Relaxed structures: Ba3CaNi

In Ba3CaNi, one Ni atom in 7 was replaced by Fe or Zn. All runs used one cell of 35 atoms, in which the atoms and the lattice relaxed.

Fe substituting for Ni in Ba3CaNi (R-3m), 1 in 7, spin-polarized, relaxed in PBEsol:
{"group": "R-3", "cell": {"a": 22.65, "c": 10.456}, "sites": [["Ba", "9e", 0, 0.5, 0], ["Ba", "18f", 0.0236, 0.4043, 0.3345], ["Ba", "18f", 0.0239, 0.9038, 0.3312], ["Ba", "18f", 0.0717, 0.2148, 0.0001], ["Ca", "3a", 0, 0, 0], ["Ca", "18f", 0.0474, 0.8103, 0.6657], ["Fe", "3b", 0, 0, 0.5], ["Ni", "18f", 0.0477, 0.8094, 0.1663]]}

Fe substituting for Ni in Ba3CaNi (R-3m), 1 in 7, spin-polarized, relaxed in r2SCAN:
{"group": "R-3", "cell": {"a": 23.318, "c": 10.792}, "sites": [["Ba", "9e", 0, 0.5, 0], ["Ba", "18f", 0.0231, 0.4037, 0.3367], ["Ba", "18f", 0.0241, 0.9027, 0.3277], ["Ba", "18f", 0.0716, 0.2153, 0.0001], ["Ca", "3a", 0, 0, 0], ["Ca", "18f", 0.0476, 0.8109, 0.6632], ["Fe", "3b", 0, 0, 0.5], ["Ni", "18f", 0.0485, 0.8091, 0.1644]]}

Zn substituting for Ni in Ba3CaNi (R-3m), 1 in 7, relaxed in PBEsol:
{"group": "R-3", "cell": {"a": 22.797, "c": 10.547}, "sites": [["Ba", "9e", 0, 0.5, 0], ["Ba", "18f", 0.0233, 0.4036, 0.3362], ["Ba", "18f", 0.0248, 0.8995, 0.3229], ["Ba", "18f", 0.0723, 0.2162, 0.9999], ["Ca", "3a", 0, 0, 0], ["Ca", "18f", 0.0472, 0.8105, 0.6649], ["Ni", "18f", 0.048, 0.8078, 0.1636], ["Zn", "3b", 0, 0, 0.5]]}

Zn substituting for Ni in Ba3CaNi (R-3m), 1 in 7, relaxed in r2SCAN:
{"group": "R-3", "cell": {"a": 23.409, "c": 10.83}, "sites": [["Ba", "9e", 0, 0.5, 0], ["Ba", "18f", 0.023, 0.4035, 0.3357], ["Ba", "18f", 0.0247, 0.8993, 0.3229], ["Ba", "18f", 0.0724, 0.2162, 0.9999], ["Ca", "3a", 0, 0, 0], ["Ca", "18f", 0.0472, 0.8105, 0.6649], ["Ni", "18f", 0.0477, 0.8079, 0.1643], ["Zn", "3b", 0, 0, 0.5]]}
